Relaxed structures: Sr4Ti3O10

The amount of Br in Sr4Ti3O10 was varied, by putting it in place of one O atom (site 1 of 4) in cells of 34 and 17 atoms. In each cell the atoms and the lattice relaxed.

Br substituting for O (site 1 of 4) in Sr4Ti3O10 (I4/mmm), 5% Br, spin-polarized, relaxed in r2SCAN:
34
Lattice="-3.938 4.0743 0 -3.9429 -4.0789 0 1.9715 2.0395 14.1022" pbc="T T T"
O -3.988 -0.194 1.963
O -0.031 0.19 1.96
Sr -2.001 -2.041 2.057
Sr -1.808 2.041 2.353
O -3.928 2.034 3.85
O -1.959 0.012 3.937
O -5.899 -0.02 3.975
Ti -3.902 0.009 3.996
Ti -3.906 4.066 4.005
O -3.897 -2.045 4.085
Sr -5.847 2.037 5.69
Sr -1.977 2.032 5.737
O -3.904 0.109 5.914
O -3.968 3.96 5.917
O -5.94 1.921 8.17
O -1.933 2.149 8.173
Sr -3.949 -0.007 8.35
Sr -3.875 4.077 8.397
O -1.925 -0.005 10.002
Ti -5.878 2.026 10.081
O -3.927 2.019 10.111
Ti -1.931 2.048 10.091
O 0.012 2.051 10.15
O -1.956 4.073 10.237
Sr -3.78 0.001 11.734
Sr -0.029 -0.001 12.029
O -2.003 -1.849 12.126
O -2.017 1.845 12.124
O -2.503 -0.002 14.094
O 0.012 1.602 14.094
Ti -2.247 1.803 14.094
Ti 1.698 2.271 14.094
O -3.929 2.472 14.094
Br -1.422 4.073 14.094

Br substituting for O (site 1 of 4) in Sr4Ti3O10 (I4/mmm), 5% Br, spin-polarized, relaxed in PBEsol:
34
Lattice="-3.9173 4.0482 0 -3.9243 -4.0548 0 1.9622 2.0274 14.0174" pbc="T T T"
Sr -1.984 -2.027 2.044
O -3.971 -0.199 1.953
O -0.031 0.193 1.951
Sr -1.794 2.029 2.343
O -3.906 2.017 3.82
O -1.946 0.009 3.911
O -5.867 -0.025 3.956
Ti -3.878 0.008 3.974
Ti -3.881 4.044 3.984
O -3.874 -2.033 4.071
Sr -5.806 2.028 5.656
Sr -1.972 2.019 5.702
O -3.879 0.12 5.889
O -3.953 3.92 5.892
O -5.915 1.892 8.11
O -1.917 2.148 8.113
Sr -3.934 -0.008 8.3
Sr -3.844 4.055 8.346
O -1.912 -0.006 9.931
Ti -5.843 2.016 10.018
O -3.904 2.003 10.046
Ti -1.916 2.035 10.028
O 0.016 2.037 10.091
O -1.943 4.044 10.182
Sr -3.756 0.002 11.659
Sr -0.022 0.001 11.958
O -2.009 1.828 12.049
O -1.993 -1.834 12.051
O -2.532 -0.003 14.01
O -0.001 1.58 14.01
Ti -2.24 1.793 14.01
Ti 1.687 2.256 14.01
O -3.924 2.468 14.01
Br -1.408 4.046 14.01

Br substituting for O (site 1 of 4) in Sr4Ti3O10 (I4/mmm), 10% Br, spin-polarized, relaxed in r2SCAN:
17
Lattice="-0.0003 -5.1664 -0.0004 -3.832 0.0002 -0.0001 1.9156 -2.5843 -13.4162" pbc="T T T"
Br 1.901 -5.589 -13.4
O -0.016 -3.223 -13.403
Ti 1.901 -2.904 -13.403
O -1.931 -2.935 -11.315
Sr -0.016 -4.449 -11.162
O -1.932 -5.53 -9.471
O -0.015 -2.579 -9.527
Ti -1.931 -2.184 -9.514
Sr -0.016 -4.49 -7.854
O -1.932 -2.918 -7.724
O -0.016 -5.502 -5.666
Sr -1.931 -1.906 -5.536
O -1.932 -5.164 -3.863
Ti -0.016 -4.768 -3.876
O -0.016 -2.948 -3.918
Sr -1.932 -1.867 -2.226
O -0.016 -5.518 -2.076

Br substituting for O (site 1 of 4) in Sr4Ti3O10 (I4/mmm), 10% Br, spin-polarized, relaxed in HSE06:
17
Lattice="-0.0002 -5.2059 0.0005 -3.8242 0.0003 0 1.912 -2.6018 -13.3803" pbc="T T T"
Br 1.897 -5.617 -13.37
O -0.016 -3.234 -13.366
Ti 1.897 -2.907 -13.365
O -1.927 -2.961 -11.275
Sr -0.015 -4.454 -11.136
O -0.015 -2.619 -9.494
Ti -1.927 -2.206 -9.479
O -1.927 -5.609 -9.427
Sr -0.015 -4.499 -7.818
O -1.927 -2.945 -7.704
O -0.015 -5.549 -5.647
Sr -1.928 -1.896 -5.533
O -1.928 -5.221 -3.858
Ti -0.016 -4.808 -3.873
O -0.015 -3.006 -3.927
Sr -1.928 -1.848 -2.216
O -0.016 -5.563 -2.076
